Relaxed structures: Hf2ZrNbO8

Biaxial strain was applied to Hf2ZrNbO8 in the (001) plane. Positive strain is tensile. Indices refer to the conventional cell of the ordered crystal (Pmm2). On the tetragonal axes of the simpler crystal in which Nb and Zr aren't told apart, (001) is of the type {001}. The atoms and the rest of the lattice relaxed, so that the only stress is the imposed one.

Hf2ZrNbO8 (Pmm2), -0.8% biaxial strain in the (001) plane, relaxed in PBEsol (GPAW):
{"group": "Pmm2", "cell": {"a": 3.533, "b": 7.064, "c": 5.122}, "sites": [["Hf", "2h", 0.5, 0.2496, 0.4988], ["Nb", "1a", 0, 0, 0.999], ["O", "1c", 0.5, 0, 0.2929], ["O", "1c", 0.5, 0, 0.8083], ["O", "1d", 0.5, 0.5, 0.2915], ["O", "1d", 0.5, 0.5, 0.7895], ["O", "2g", 0, 0.2466, 0.2041], ["O", "2g", 0, 0.2468, 0.7075], ["Zr", "1b", 0, 0.5, 0.9979]]}

Hf2ZrNbO8 (Pmm2), +0.8% biaxial strain in the (001) plane, relaxed in PBEsol (GPAW):
{"group": "Pmm2", "cell": {"a": 3.59, "b": 7.178, "c": 5.083}, "sites": [["Hf", "2h", 0.5, 0.2495, 0.499], ["Nb", "1a", 0, 0, 0.9995], ["O", "1c", 0.5, 0, 0.2949], ["O", "1c", 0.5, 0, 0.8095], ["O", "1d", 0.5, 0.5, 0.2934], ["O", "1d", 0.5, 0.5, 0.7916], ["O", "2g", 0, 0.246, 0.2021], ["O", "2g", 0, 0.248, 0.7056], ["Zr", "1b", 0, 0.5, 0.9976]]}

Hf2ZrNbO8 (Pmm2), +1.6% biaxial strain in the (001) plane, relaxed in PBEsol (GPAW):
{"group": "Pmm2", "cell": {"a": 3.619, "b": 7.235, "c": 5.066}, "sites": [["Hf", "2h", 0.5, 0.2494, 0.4991], ["Nb", "1a", 0, 0, 0.9999], ["O", "1c", 0.5, 0, 0.2961], ["O", "1c", 0.5, 0, 0.8102], ["O", "1d", 0.5, 0.5, 0.2946], ["O", "1d", 0.5, 0.5, 0.7929], ["O", "2g", 0, 0.2457, 0.2009], ["O", "2g", 0, 0.2488, 0.7044], ["Zr", "1b", 0, 0.5, 0.9973]]}

Hf2ZrNbO8 (Pmm2), +1.6% biaxial strain in the (001) plane, other dimensions held, relaxed in PBEsol (GPAW):
{"group": "Pmm2", "cell": {"a": 3.619, "b": 7.235, "c": 5.102}, "sites": [["Hf", "2h", 0.5, 0.2497, 0.499], ["Nb", "1a", 0, 0, 0], ["O", "1c", 0.5, 0, 0.2997], ["O", "1c", 0.5, 0, 0.8136], ["O", "1d", 0.5, 0.5, 0.2961], ["O", "1d", 0.5, 0.5, 0.7946], ["O", "2g", 0, 0.2456, 0.1985], ["O", "2g", 0, 0.2489, 0.702], ["Zr", "1b", 0, 0.5, 0.9969]]}
